Y3Si2N3O4 (I-4m2)

Y3Si2N3O4 was modelled from La3Si2N3O4 (I-4m2; itself made from La3Ti2N3O4 by substitution) by replacing La by Y.

Our DFT code relaxed the cell in r2SCAN, with our DFT code's soft PAW datasets, plane waves to 500 eV, Gaussian smearing of 0.1 eV. That geometry also served for the hybrid HISS+SOC (our DFT code). A copy was also relaxed with the hybrid HSE06 (our DFT code) and PBEsol (our DFT code).

Computing times, on virtual CPUs of a shared AMD EPYC server
Method | k-points | One run
r2SCAN (our DFT code) | 6×6×6 | 34 s on 1 CPU
r2SCAN (VASP) | 6×6×6 | not given
PBEsol (our DFT code) | 6×6×6 | 27 s on 1 CPU
r2SCAN+D3(BJ)-ATM (our DFT code) | 6×6×6 | 20 s on 1 CPU
HISS+SOC (our DFT code) | 4×4×4 | 2.8 min on 4 CPUs
HSE06 (our DFT code) | 6×6×6 | 51 s on 4 CPUs
One run is the wall time to compute the 12-atom cell from scratch, at fixed geometry with those k-points, plus any analysis of its bands, orbitals and charges, which differs between methods.

HISS is a doubly range-separated hybrid on PBE, with exact exchange only at middle range.

Property | r2SCAN | HSE06 | PBEsol | HISS+SOC
Band gap (eV) | 1.88 | 2.77 | 1.55 | 3.39
Formation energy (eV/atom) | −2.495 | −2.359 | −2.388 | n/a
Volume per atom (Å³) | 10.48 | 10.39 | 10.37 | n/a
Bulk modulus (GPa) | n/a | n/a | 224 | n/a
Harmonic-mean electron mass (m_e) | 0.448 | 0.429 | n/a | n/a
Harmonic-mean hole mass (m_e) | 1.00 | 0.96 | n/a | n/a

In r2SCAN the gap is indirect; the valence edge is mainly N p and O p; the conduction edge is mainly Y d.

At 0 K, PBEsol finds no imaginary vibration at the zone centre, though the machine-learned potential MACE-MPA-0 finds it unstable, with imaginary vibration in a supercell of 48 atoms (down to 72i cm⁻¹).

The crystal is tetragonal (I-4m2). Its primitive cell in extended XYZ format, in Å:
12
Lattice="0 -3.5497 0 -3.5497 0 0 1.7749 -1.7749 -9.9848" pbc="T T T"
N -1.775 -1.775 0
N 0 -1.775 -8.021
N 0 -1.775 -1.964
O -1.775 -1.775 -4.092
O 0 -3.55 -5.893
O -1.775 -3.55 -7.924
O -1.775 -3.55 -2.061
Si -1.775 -1.775 -1.765
Si 0 -3.55 -8.22
Y 0 0 0
Y -1.775 -1.775 -6.356
Y 0 -3.55 -3.629